Computed properties of CsTlPb2Br6 (Pmn21)

CsTlPb2Br6 was modelled from CsPbBr3 (Pnma) by replacing 50% of the Cs by Tl in an ordered pattern.

How was it computed?
The geometry is from PBE (Quantum ESPRESSO, 45 Ry cutoff) under symmetry constraints. Single-point runs followed with the hybrid PBE0@PBE (GPAW).

Computing times, on virtual CPUs of a shared server
Method | k-points | One run
PBE (Quantum ESPRESSO) | 2×5×1 | 5 min on 8 CPUs
r2SCAN (VASP) | 2×5×1 | not given
PBE0@PBE (GPAW) | 1×3×1 | not given
One run is the wall time to compute the 20-atom cell from scratch, at fixed geometry with those k-points, plus any analysis of its bands, orbitals and charges, which differs between methods.

The PBE0@PBE k-mesh misses a band edge, which was reached by a step of 0.28 eV along the PBE bands. Spin-orbit coupling is left out of the properties listed below, though the crystal holds Pb and Tl. The formation energy's elemental references include the Br2 molecule.

Where are the atoms?
{"space_group": "Pmn21 (No. 31)", "abc_angstrom": [4.593, 9.983, 16.787], "angles": [90, 90, 90], "sites": [["Br", "2a", 0, 0.758, 0.8914], ["Br", "2a", 0, 0.5697, 0.2888], ["Br", "2a", 0, 0.9192, 0.494], ["Br", "2a", 0, 0.3971, 0.0068], ["Br", "2a", 0, 0.0292, 0.2183], ["Br", "2a", 0, 0.2816, 0.6107], ["Tl", "2a", 0, 0.179, 0.8116], ["Cs", "2a", 0, 0.676, 0.6779], ["Pb", "2a", 0, 0.913, 0.0575], ["Pb", "2a", 0, 0.4329, 0.443]]}

What does the calculation predict?
Property | Method and value
Band gap (eV) | PBE gives 2.79, PBE0@PBE gives 4.32
Formation energy (eV/atom) | PBE gives −1.213
Volume per atom (Å³) | PBE gives 38.48

In PBE the gap is nearly direct; the valence edge is mainly Br p; the conduction edge is mainly Pb p. The machine-learned potential PET-OMAD-S disagrees on the volume per atom, giving 34.53 Å³.

What is known of its stability?
At 0 K, the machine-learned potential PET-OMAD-S finds no imaginary vibration in a supercell of 40 atoms.